Relaxed structures: Fe5Si3

The amount of Li in Fe5Si3 was varied, by putting it in place of one Fe atom (8-fold site) in cells of 48, 32 and 16 atoms. In each cell the atoms and the lattice relaxed.

Fe5Si3 (P63/mcm), spin-polarized, relaxed in PBEsol (our DFT code):
{"group": "P6_3/mcm", "cell": {"a": 6.611, "c": 4.622}, "sites": [["Fe", "4d", "1/3", "2/3", 0], ["Fe", "6g", 0, 0.2383, 0.25], ["Si", "6g", 0, 0.3955, 0.75]]}

Fe5Si3 (P63/mcm), spin-polarized, relaxed in AM05 (VASP):
{"group": "P6_3/mcm", "cell": {"a": 6.607, "c": 4.612}, "sites": [["Fe", "4d", "1/3", "2/3", 0], ["Fe", "6g", 0, 0.2387, 0.25], ["Si", "6g", 0, 0.3957, 0.75]]}

Li substituting for Fe (8-fold site) in Fe5Si3 (P63/mcm), 3.33% Li, spin-polarized, relaxed in PBEsol (our DFT code):
{"group": "R32", "cell": {"a": 11.452, "c": 13.826}, "sites": [["Fe", "3b", 0, 0, 0.5], ["Fe", "6c", 0, 0, 0.163], ["Fe", "6c", 0, 0, 0.3328], ["Fe", "9d", 0, 0.3317, 0], ["Fe", "9e", 0, 0.3332, 0.5], ["Fe", "18f", 0.0784, 0.8253, 0.5836], ["Fe", "18f", 0.0799, 0.5866, 0.9175], ["Fe", "18f", 0.0801, 0.8278, 0.9188], ["Li", "3a", 0, 0, 0], ["Si", "18f", 0.0693, 0.2015, 0.4161], ["Si", "18f", 0.07, 0.2011, 0.7509], ["Si", "18f", 0.0711, 0.2025, 0.0861]]}

Li substituting for Fe (8-fold site) in Fe5Si3 (P63/mcm), 3.33% Li, spin-polarized, relaxed in HSE06 (our DFT code) (doubtful):
{"group": "R32", "cell": {"a": 11.732, "c": 14.168}, "sites": [["Fe", "3b", 0, 0, 0.5], ["Fe", "6c", 0, 0, 0.1653], ["Fe", "6c", 0, 0, 0.3326], ["Fe", "9d", 0, 0.3304, 0], ["Fe", "9e", 0, 0.3321, 0.5], ["Fe", "18f", 0.0775, 0.8232, 0.5833], ["Fe", "18f", 0.0779, 0.5881, 0.9176], ["Fe", "18f", 0.0782, 0.8264, 0.916], ["Li", "3a", 0, 0, 0], ["Si", "18f", 0.0679, 0.2008, 0.4167], ["Si", "18f", 0.0687, 0.2014, 0.7512], ["Si", "18f", 0.0695, 0.2021, 0.088]]}

Li substituting for Fe (8-fold site) in Fe5Si3 (P63/mcm), 5% Li, spin-polarized, relaxed in PBEsol (our DFT code):
{"group": "P312", "cell": {"a": 6.603, "c": 9.211}, "sites": [["Fe", "1d", "1/3", "2/3", 0.5], ["Fe", "1e", "2/3", "1/3", 0], ["Fe", "1f", "2/3", "1/3", 0.5], ["Fe", "2h", "1/3", "2/3", 0.2442], ["Fe", "2i", "2/3", "1/3", 0.2504], ["Fe", "6l", 0.0025, 0.2433, 0.1208], ["Fe", "6l", 0.2391, 0.0006, 0.624], ["Li", "1c", "1/3", "2/3", 0], ["Si", "6l", 0.0025, 0.3972, 0.3742], ["Si", "6l", 0.3946, 0.0013, 0.8714]]}

Li substituting for Fe (8-fold site) in Fe5Si3 (P63/mcm), 5% Li, spin-polarized, relaxed in HSE06 (our DFT code) (doubtful):
{"group": "P312", "cell": {"a": 6.759, "c": 9.454}, "sites": [["Fe", "1d", "1/3", "2/3", 0.5], ["Fe", "1e", "2/3", "1/3", 0], ["Fe", "1f", "2/3", "1/3", 0.5], ["Fe", "2h", "1/3", "2/3", 0.2476], ["Fe", "2i", "2/3", "1/3", 0.2517], ["Fe", "6l", 0.006, 0.2417, 0.1254], ["Fe", "6l", 0.2352, 0.0019, 0.6239], ["Li", "1c", "1/3", "2/3", 0], ["Si", "6l", 0.0015, 0.3993, 0.3737], ["Si", "6l", 0.3984, 0.004, 0.868]]}

Li substituting for Fe (8-fold site) in Fe5Si3 (P63/mcm), 10% Li, spin-polarized, relaxed in PBEsol (our DFT code):
{"group": "P312", "cell": {"a": 6.612, "c": 4.579}, "sites": [["Fe", "1d", "1/3", "2/3", 0.5], ["Fe", "1e", "2/3", "1/3", 0], ["Fe", "1f", "2/3", "1/3", 0.5], ["Fe", "6l", 0.0024, 0.2436, 0.2397], ["Li", "1c", "1/3", "2/3", 0], ["Si", "6l", 0.0001, 0.3937, 0.7412]]}

Li substituting for Fe (8-fold site) in Fe5Si3 (P63/mcm), 10% Li, spin-polarized, relaxed in AM05 (VASP):
{"group": "P312", "cell": {"a": 6.609, "c": 4.566}, "sites": [["Fe", "1b", 0, 0, 0.5], ["Fe", "1c", "1/3", "2/3", 0], ["Fe", "1d", "1/3", "2/3", 0.5], ["Fe", "6l", 0.4233, 0.0919, 0.2406], ["Li", "1a", 0, 0, 0], ["Si", "6l", 0.0604, 0.3331, 0.7417]]}

Li substituting for Fe (8-fold site) in Fe5Si3 (P63/mcm), 10% Li, spin-polarized, relaxed in HSE06 (our DFT code) (doubtful):
{"group": "P312", "cell": {"a": 6.766, "c": 4.742}, "sites": [["Fe", "1d", "1/3", "2/3", 0.5], ["Fe", "1e", "2/3", "1/3", 0], ["Fe", "1f", "2/3", "1/3", 0.5], ["Fe", "6l", 0.0029, 0.2393, 0.2492], ["Li", "1c", "1/3", "2/3", 0], ["Si", "6l", 0.3966, 0.0007, 0.7343]]}
